Orthorhombic AgCuSnBi from first principles

This crystal was derived from AuCuSnBi (Pmm2; itself made from SnCu by substitution) by replacing Au by Ag.

Structure relaxed by PBE in the program VASP. Relaxed separately: the machine-learned potential PET-OMat-S.

Computing times, on virtual CPUs of a shared server
Method | k-points | One run
PBE (VASP) | 8×7×5 | not given
r2SCAN+D3(BJ) (GPAW) | 8×7×5 | 6.4 min on 8 CPUs
PET-OMat-S | n/a | under 1 s on 1 CPU
One run is the wall time to compute the 8-atom cell from scratch, at fixed geometry with those k-points, plus any analysis of its bands, orbitals and charges, which differs between methods.

The density of states is a broadened average over interpolated bands, and can be 20% or more from the value at the Fermi level itself.

The crystal is orthorhombic (Pmm2). Its primitive cell in POSCAR format:
AgCuSnBi
1.0
4.3038 0 0
0 5.475 0
0 0 7.8416
Cu Sn Ag Bi
2 2 2 2
Direct
0 0.7367 0.9992
0 0.2633 0.9992
0 0.5 0.6928
0.5 0.5 0.156
0.5 0.7473 0.5014
0.5 0.2527 0.5014
0.5 0 0.8476
0 0 0.3023

At 0 K, local-orbital PBE in the program SIESTA finds no imaginary vibration at the zone centre. In PBE it is unstable against its elements.

Formation energy (eV/atom): PBE gives 0.059, PET-OMat-S gives 0.080
Volume per atom (Å³): PBE gives 23.10, PET-OMat-S gives 23.06
Bulk modulus (GPa): PET-OMat-S gives 60
Density of states at E_F (states/eV per atom): PBE gives 0.42
Highest phonon at Γ (cm⁻¹): PET-OMat-S gives 196

It has no band gap in PBE.